Computed properties of CoIrAl5 (Cm)

This crystal was built from CoNiAl5 (Cm; itself made from Al by substitution) by replacing Ni by Ir.

Structure relaxed by PBEsol in the program VASP. Relaxed separately: the machine-learned potential MACE-MPA-0.

Computing times, on virtual CPUs of a shared server
Method | k-points | One run
PBEsol (VASP) | 15×15×5 | 2.5 min on 4 CPUs
r2SCAN (VASP) | 15×15×5 | 6.7 min on 8 CPUs
MACE-MPA-0 | n/a | under 1 s on 1 CPU
One run is the wall time to compute the 7-atom cell from scratch, at fixed geometry with those k-points, plus any analysis of its bands, orbitals and charges, which differs between methods.

A machine-learned potential finds that this structure, once disturbed, distorts and gains at least 13 meV per atom. The density of states is a broadened average over interpolated bands, and can be 20% or more from the value at the Fermi level itself. The properties listed below are for a state with no moment on Co.

Method | Formation energy (eV/atom) | Volume per atom (Å³) | Bulk modulus (GPa) | Density of states at E_F (states/eV per atom)
PBEsol | −0.334 | 14.08 | n/a | 0.43
MACE-MPA-0 | −0.356 | 14.24 | 119 | n/a

It has no band gap in PBEsol, and the states at the Fermi level are mainly Co d and Ir d.

At 0 K, MACE-MPA-0 finds no imaginary vibration in a supercell of 56 atoms.

The crystal is monoclinic (Cm). Its primitive cell in extended XYZ format, in Å:
7
Lattice="4.3493 -1.4189 0.093 4.3493 1.4189 0.093 -0.6233 0 7.9716" pbc="T T T"
Al 4.915 0 2.243
Al 0.678 0 4.692
Al 5.548 0 6.978
Al 2.667 0 0.987
Al 7.125 0 3.669
Co 0.22 0 0.151
Ir 3.072 0 5.753